Relaxed structures: HfTiGa4

In HfTiGa4, one Ga atom in 16 (next to 6 Ga, 2 Hf and 4 Ti) was replaced by Si, In or Hg. All runs used one cell of 24 atoms, in which the atoms and the lattice relaxed.

HfTiGa4 (I-4m2), relaxed in PBEsol:
{"group": "I-4m2", "cell": {"a": 3.949, "c": 24.682}, "sites": [["Ga", "4e", 0, 0, 0.2505], ["Ga", "4e", 0, 0, 0.4078], ["Ga", "4f", 0, 0.5, 0.5005], ["Ga", "4f", 0, 0.5, 0.665], ["Hf", "4e", 0, 0, 0.0781], ["Ti", "4f", 0, 0.5, 0.1766]]}

Si substituting for Ga (next to 6 Ga, 2 Hf and 4 Ti) in HfTiGa4 (I-4m2), 1 in 16, relaxed in PBEsol:
24
Lattice="-3.9334 3.9315 0 -3.9334 -3.9315 0 1.9667 1.9658 12.3948" pbc="T T T"
Ga -3.933 -1.966 0.026
Hf -5.869 1.965 1.937
Hf -1.998 1.966 1.937
Ga -3.933 -0.024 2.284
Ga 0 0.024 2.284
Si -3.933 1.966 4.008
Ga -3.933 -1.966 4.094
Ti -5.9 0 4.4
Ti -1.967 0 4.4
Ga -1.987 -1.965 6.227
Ga -3.933 0.028 6.191
Ga -1.946 1.965 6.227
Ga -3.934 3.904 6.191
Ti -1.967 0 8.015
Ti -1.967 3.931 8.012
Ga -3.933 1.966 8.31
Ga 0 1.966 8.309
Ga -5.898 1.961 10.108
Ga -1.969 1.971 10.108
Hf -3.928 -0.003 10.46
Hf -0.006 0.003 10.46
Ga -3.933 1.966 12.379
Ga 0 1.966 12.382
Ga -1.967 3.931 12.384

In substituting for Ga (next to 6 Ga, 2 Hf and 4 Ti) in HfTiGa4 (I-4m2), 1 in 16, relaxed in PBEsol:
24
Lattice="-3.9699 3.9822 0 -3.9701 -3.9824 0 1.985 1.9912 12.3924" pbc="T T T"
Ga -3.97 1.991 0.004
Hf -2.002 -1.991 1.893
Hf -1.968 1.991 1.893
Ga -3.97 -0.019 2.232
Ga 0 0.019 2.232
Ga -3.97 -1.991 4.065
In -3.97 1.991 4.125
Ti -5.955 0 4.401
Ti -1.985 0 4.401
Ga -2.007 -1.991 6.248
Ga -3.97 -0.042 6.219
Ga 0 0.042 6.219
Ga -1.963 1.991 6.248
Ti -1.985 0 8.035
Ti -1.985 3.982 8.036
Ga -3.97 1.991 8.304
Ga 0 1.991 8.331
Ga -1.983 -1.989 10.113
Ga -1.987 1.989 10.113
Hf -3.975 0.002 10.451
Hf -3.965 3.98 10.451
Ga -1.985 0 12.37
Ga -3.97 1.991 12.359
Ga 0 1.991 12.356

Hg substituting for Ga (next to 6 Ga, 2 Hf and 4 Ti) in HfTiGa4 (I-4m2), 1 in 16, relaxed in PBEsol:
24
Lattice="-3.9711 3.9898 0 -3.9707 -3.9894 0 1.9854 1.9947 12.3274" pbc="T T T"
Ga -3.971 1.995 0.02
Hf -1.999 -1.995 1.908
Hf -1.972 1.995 1.908
Ga -3.97 -0.016 2.233
Ga -0.001 0.017 2.233
Ga -3.971 -1.995 4.073
Hg -3.971 1.995 4.098
Ti -5.956 0 4.357
Ti -1.985 0 4.355
Ga -3.971 -0.046 6.167
Ga 0 0.046 6.167
Ga -5.947 1.995 6.19
Ga -1.995 1.995 6.19
Ti -1.985 0 7.988
Ti -1.986 3.99 7.99
Ga -3.971 1.995 8.258
Ga 0 1.995 8.271
Ga -1.986 -1.992 10.063
Ga -1.985 1.992 10.063
Hf -3.976 0.004 10.399
Hf -3.966 3.986 10.399
Ga -1.985 0 12.321
Ga -3.971 1.995 12.304
Ga 0 1.995 12.301
